Crystal record: LaCa6 (R-3)

LaCa6 was derived from BaCa6 (R-3) by replacing Ba by La.

Method
We optimised the atoms and lattice with plane-wave PBEsol, keeping the symmetry. For comparison we relaxed it with the hybrid HSE06, the machine-learned potential PET-OMat-S and r2SCAN.

Computing times, on virtual CPUs of a shared AMD EPYC server
Method | k-points | One run
PBEsol | 10×10×10 | 2.1 min on 1 CPU
r2SCAN | 10×10×10 | 88 s on 2 CPUs
HSE06 | 8×8×8 | 43 s on 16 CPUs
HSEsol | 8×8×8 | 55 s on 16 CPUs
PET-OMat-S | n/a | under 1 s on 1 CPU
One run is the wall time to compute the 7-atom cell from scratch, at fixed geometry with those k-points, plus any analysis of its bands, orbitals and charges, which differs between methods.

HSE06 tends to make a metal's bands too wide and its moments too large, so a GGA is often nearer to measurement. The density of states is a broadened average over interpolated bands, and can be 20% or more from the value at the Fermi level itself.

Structure
Trigonal, R-3 (No. 148, hexagonal axes), with a = 16.094 Å, c = 3.672 Å
Ca 18f (0.1446, 0.4305, 0.008)
La 3a (0, 0, 0)

Stability
At 0 K, PET-OMat-S finds almost no stiffness against one strain. In PBEsol it is unstable against its elements.

Properties
Formation energy (eV/atom): PBEsol gives 0.054, HSE06 gives 0.052, PET-OMat-S gives 0.049, r2SCAN gives 0.046
Volume per atom (Å³): PBEsol gives 39.22, HSE06 gives 43.25, PET-OMat-S gives 40.95, r2SCAN gives 42.07
Density of states at E_F (states/eV per atom): PBEsol gives 1.56, HSE06 gives 1.21, r2SCAN gives 1.47

It has no band gap in PBEsol, and the states at the Fermi level are mainly Ca d and La d. It has none in HSE06 or HSEsol either.